Relaxed structures: Ga2AsP

One point defect at a time was put into Ga2AsP: P-on-As antisite; Ga-on-P antisite; Ga vacancy (next to 4 P). The perfect cell has 32 atoms. Its lattice was held, and the atoms relaxed.

Ga2AsP (P-4m2), relaxed in LDA (CP2K):
{"group": "P-4m2", "cell": {"a": 3.898, "c": 11.018}, "sites": [["As", "2g", 0, 0.5, 0.6294], ["Ga", "1b", 0.5, 0.5, 0], ["Ga", "1c", 0.5, 0.5, 0.5], ["Ga", "2e", 0, 0, 0.2409], ["P", "2g", 0, 0.5, 0.1205]]}

A neutral P-on-As antisite in Ga2AsP (P-4m2), 32-atom cell, relaxed in PBE (our DFT code):
32
Lattice="0 7.9546 0 -7.9546 0 0 3.9773 3.9773 11.2436" pbc="T T T"
As -5.966 3.977 1.356
As -1.989 3.977 1.354
P -5.966 7.955 1.35
As -1.989 7.955 1.354
Ga -5.966 1.939 2.768
Ga -1.989 1.985 2.814
Ga -5.966 6.016 2.768
Ga -1.989 5.969 2.814
As -3.99 1.977 4.255
As 0.013 1.977 4.255
As -3.99 5.977 4.255
As 0.013 5.977 4.255
Ga -3.99 3.977 5.707
Ga 0.013 3.977 5.707
Ga -3.982 7.955 5.733
Ga 0.005 7.955 5.733
P -1.989 3.977 7.054
P 1.989 3.977 7.08
P -1.989 7.955 7.08
P 1.989 7.955 7.103
Ga -1.989 5.96 8.427
Ga -1.989 9.949 8.427
Ga 1.989 5.954 8.452
Ga 1.989 9.955 8.452
P -3.967 5.955 9.799
P -0.011 5.955 9.799
P -3.967 9.954 9.799
P -0.011 9.954 9.799
Ga -3.972 7.955 11.138
Ga -0.005 7.955 11.138
Ga -3.932 3.977 11.179
Ga -0.045 3.977 11.179

A neutral P-on-As antisite in Ga2AsP (P-4m2), 32-atom cell, relaxed in LDA (CP2K):
32
Lattice="0 7.7951 0 -7.7951 0 0 3.8975 3.8975 11.0178" pbc="T T T"
As -5.846 3.898 1.331
As -1.949 3.898 1.329
P -5.846 7.795 1.324
As -1.949 7.795 1.329
Ga -5.846 1.901 2.712
Ga -5.846 5.895 2.712
Ga -1.949 1.945 2.758
Ga -1.949 5.85 2.758
As -3.91 1.938 4.168
As 0.013 1.938 4.168
As -3.91 5.858 4.168
As 0.013 5.858 4.168
Ga -3.911 3.898 5.589
Ga 0.013 3.898 5.589
Ga -3.903 7.795 5.616
Ga 0.005 7.795 5.616
P -1.949 3.898 6.909
P 1.949 3.898 6.936
P -1.949 7.795 6.936
P 1.949 7.795 6.961
Ga -1.949 5.84 8.257
Ga 1.949 5.833 8.284
Ga -1.949 9.75 8.257
Ga 1.949 9.757 8.284
P -3.887 5.835 9.604
P -0.011 5.835 9.604
P -3.887 9.755 9.604
P -0.011 9.755 9.604
Ga -3.893 7.795 10.916
Ga -0.004 7.795 10.916
Ga -3.854 3.898 10.956
Ga -0.044 3.898 10.956

A neutral Ga-on-P antisite in Ga2AsP (P-4m2), 32-atom cell, relaxed in PBE (our DFT code):
32
Lattice="0 7.9546 0 -7.9546 0 0 3.9773 3.9773 11.2436" pbc="T T T"
As -1.989 3.977 1.275
As -5.966 3.977 1.356
As -5.966 7.955 1.429
As -1.989 7.955 1.352
Ga -5.966 2.007 2.84
Ga -1.989 2.023 2.755
Ga -5.966 5.947 2.84
Ga -1.989 5.932 2.755
As -3.946 2.008 4.254
As -0.032 2.008 4.254
As -3.946 5.947 4.254
As -0.032 5.947 4.254
Ga -3.966 3.977 5.734
Ga -0.011 3.977 5.734
Ga -3.906 7.955 5.675
Ga -0.071 7.955 5.675
P -1.989 3.977 7.082
P 1.989 3.977 7.068
P -1.989 7.955 7.095
Ga 1.989 7.955 7.065
Ga -1.989 5.952 8.435
Ga -1.989 9.958 8.435
Ga 1.989 5.909 8.483
Ga 1.989 10 8.483
P -3.958 5.939 9.803
P -0.019 5.939 9.803
P -3.958 9.97 9.803
P -0.019 9.97 9.803
Ga -3.957 7.955 11.111
Ga -0.02 7.955 11.111
Ga -3.943 3.977 11.184
Ga -0.034 3.977 11.184

A neutral Ga-on-P antisite in Ga2AsP (P-4m2), 32-atom cell, relaxed in LDA (CP2K):
32
Lattice="0 7.7951 0 -7.7951 0 0 3.8975 3.8975 11.0178" pbc="T T T"
As -5.846 3.898 1.33
As -1.949 3.898 1.25
As -1.949 7.795 1.327
As -5.846 7.795 1.402
Ga -1.949 1.982 2.701
Ga -1.949 5.813 2.701
Ga -5.846 1.968 2.785
Ga -5.846 5.827 2.785
As -3.867 1.966 4.17
As -0.031 1.966 4.17
As -3.867 5.829 4.17
As -0.031 5.829 4.17
Ga -3.889 3.898 5.619
Ga -0.008 3.898 5.619
Ga -3.84 7.795 5.567
Ga -0.057 7.795 5.567
P -1.949 3.898 6.937
P 1.949 3.898 6.928
P -1.949 7.795 6.949
Ga 1.949 7.795 6.924
Ga -1.949 5.834 8.264
Ga 1.949 5.802 8.305
Ga -1.949 9.756 8.264
Ga 1.949 9.789 8.305
P -3.881 5.82 9.604
P -0.017 5.82 9.604
P -3.881 9.77 9.604
P -0.017 9.77 9.604
Ga -3.877 7.795 10.887
Ga -0.02 7.795 10.887
Ga -3.864 3.898 10.96
Ga -0.033 3.898 10.96

A neutral Ga vacancy (next to 4 P) in Ga2AsP (P-4m2), 32-atom cell, spin-polarized, relaxed in PBE (our DFT code):
{"group": "I-4m2", "cell": {"a": 7.955, "c": 22.487}, "sites": [["As", "8i", 0, 0.249, 0.9343], ["As", "8i", 0, 0.2504, 0.4346], ["Ga", "2a", 0, 0, 0], ["Ga", "2b", 0, 0, 0.5], ["Ga", "2d", 0, 0.5, 0.75], ["Ga", "4e", 0, 0, 0.2495], ["Ga", "4f", 0, 0.5, 0.5002], ["Ga", "16j", 0.2441, 0.2511, 0.1325], ["P", "8i", 0, 0.2499, 0.6897], ["P", "8i", 0, 0.2543, 0.1939]]}

A neutral Ga vacancy (next to 4 P) in Ga2AsP (P-4m2), 32-atom cell, spin-polarized, relaxed in LDA (CP2K):
{"group": "I-4m2", "cell": {"a": 7.795, "c": 22.036}, "sites": [["As", "8i", 0, 0.2476, 0.9334], ["As", "8i", 0, 0.2513, 0.4349], ["Ga", "2a", 0, 0, 0], ["Ga", "2b", 0, 0, 0.5], ["Ga", "2d", 0, 0.5, 0.75], ["Ga", "4e", 0, 0, 0.2487], ["Ga", "4f", 0, 0.5, 0.5014], ["Ga", "16j", 0.2425, 0.2525, 0.1331], ["P", "8i", 0, 0.2492, 0.6897], ["P", "8i", 0, 0.2622, 0.1964]]}
